Relaxed structures: Zn6Te5Se

In Zn6Te5Se, every Se atom was replaced by O or S. Each began in the structure of Zn6Te5Se, and the atoms and the lattice relaxed within its symmetry.

Zn6Te5Se (I222), relaxed in PBEsol (VASP):
{"group": "I222", "cell": {"a": 4.247, "b": 7.265, "c": 18.934}, "sites": [["Se", "2d", 0, 0.5, 0], ["Te", "2b", 0, 0.5, 0.5], ["Te", "8k", 0.2421, 0.2425, 0.3352], ["Zn", "4j", 0, 0.5, 0.2526], ["Zn", "8k", 0.2378, 0.2612, 0.0799]]}

Zn6Te5O (I222), relaxed in PBEsol (VASP):
{"group": "I222", "cell": {"a": 4.221, "b": 7.014, "c": 18.183}, "sites": [["O", "2d", 0, 0.5, 0], ["Te", "2b", 0, 0.5, 0.5], ["Te", "8k", 0.226, 0.2318, 0.3404], ["Zn", "4j", 0, 0.5, 0.2551], ["Zn", "8k", 0.2057, 0.2968, 0.0684]]}

Zn6Te5S (I222), relaxed in PBEsol (VASP):
{"group": "I222", "cell": {"a": 4.233, "b": 7.193, "c": 18.772}, "sites": [["S", "2d", 0, 0.5, 0], ["Te", "2b", 0, 0.5, 0.5], ["Te", "8k", 0.237, 0.2392, 0.3364], ["Zn", "4j", 0, 0.5, 0.2535], ["Zn", "8k", 0.2293, 0.2693, 0.0773]]}
